Relaxed structures: In2NP

One point defect at a time was put into In2NP: N vacancy; P-on-In antisite (next to 3 N and 1 P); N interstitial. The perfect cell has 36 atoms. Its lattice was held, and the atoms relaxed.

In2NP (P3m1), relaxed in PBEsol (Quantum ESPRESSO):
{"group": "P3m1", "cell": {"a": 3.812, "c": 6.373}, "sites": [["In", "1a", 0, 0, 0.5303], ["In", "1c", "2/3", "1/3", 0.959], ["N", "1c", "2/3", "1/3", 0.6204], ["P", "1a", 0, 0, 0.1303]]}

A neutral N vacancy in In2NP (P3m1), 36-atom cell, relaxed in PBEsol (Quantum ESPRESSO):
{"group": "R3m", "cell": {"a": 11.435, "c": 19.118}, "sites": [["In", "3a", 0, 0, 0.1197], ["In", "3a", 0, 0, 0.4582], ["In", "3a", 0, 0, 0.8277], ["In", "9b", 0.2096, 0.4193, 0.5993], ["In", "9b", 0.2192, 0.1096, 0.6048], ["In", "9b", 0.22, 0.11, 0.2643], ["In", "18c", 0.0013, 0.331, 0.4555], ["N", "3a", 0, 0, 0.2328], ["N", "3a", 0, 0, 0.5706], ["N", "18c", 0.0075, 0.3338, 0.2359], ["P", "9b", 0.202, 0.101, 0.7416], ["P", "9b", 0.2194, 0.1097, 0.3975], ["P", "9b", 0.2209, 0.4417, 0.7318]]}

A neutral P-on-In antisite (next to 3 N and 1 P) in In2NP (P3m1), 36-atom cell, relaxed in PBEsol (Quantum ESPRESSO):
{"group": "R3m", "cell": {"a": 11.435, "c": 19.118}, "sites": [["In", "3a", 0, 0, 0.4888], ["In", "3a", 0, 0, 0.8191], ["In", "9b", 0.1044, 0.2089, 0.0189], ["In", "9b", 0.1085, 0.217, 0.3438], ["In", "9b", 0.1108, 0.2216, 0.6774], ["In", "18c", 0.0018, 0.326, 0.8252], ["N", "9b", 0.0833, 0.1665, 0.1321], ["N", "9b", 0.1096, 0.2192, 0.7905], ["N", "9b", 0.1109, 0.2219, 0.4579], ["P", "3a", 0, 0, 0.1543], ["P", "3a", 0, 0, 0.2751], ["P", "3a", 0, 0, 0.6214], ["P", "3a", 0, 0, 0.9506], ["P", "18c", 0.0021, 0.3397, 0.6263]]}

A neutral N interstitial in In2NP (P3m1), 36-atom cell, relaxed in PBEsol (Quantum ESPRESSO):
37
Lattice="5.7174 -3.3009 6.3726 0 -6.6018 -6.3726 5.7174 3.3009 -6.3726" pbc="T T T"
In 5.71 -2.893 -9.716
P 5.712 -3.349 -7.218
In 5.738 1.465 -6.518
In 5.712 -5.534 -6.09
In 1.955 -5.34 -6.084
In 9.469 -5.348 -6.085
In 7.526 -2.156 -6.075
In 3.91 -2.139 -6.072
N 5.73 1.743 -4.351
N 5.713 -5.523 -3.932
N 1.944 -5.368 -3.938
N 9.478 -5.367 -3.939
N 3.818 -2.263 -3.923
N 7.616 -2.273 -3.926
N 5.72 0.654 -3.693
In 3.79 -6.586 -3.348
In 7.634 -6.582 -3.344
In 5.715 -3.353 -3.312
In 1.919 -3.241 -3.349
In 9.515 -3.243 -3.344
In 7.79 -0.184 -3.26
In 3.647 -0.173 -3.249
P 3.758 -6.452 -0.811
P 7.68 -6.445 -0.807
P 1.868 -3.266 -0.808
P 5.724 -3.232 -0.769
P 9.587 -3.247 -0.802
P 7.66 -0.001 -0.751
P 3.761 -0.004 -0.741
In 5.716 -5.456 0.28
In 3.77 -2.209 0.308
In 7.675 -2.203 0.309
N 5.717 -5.449 2.448
N 3.789 -2.201 2.457
N 7.644 -2.195 2.458
In 5.717 -3.248 2.948
P 5.714 -2.871 5.432
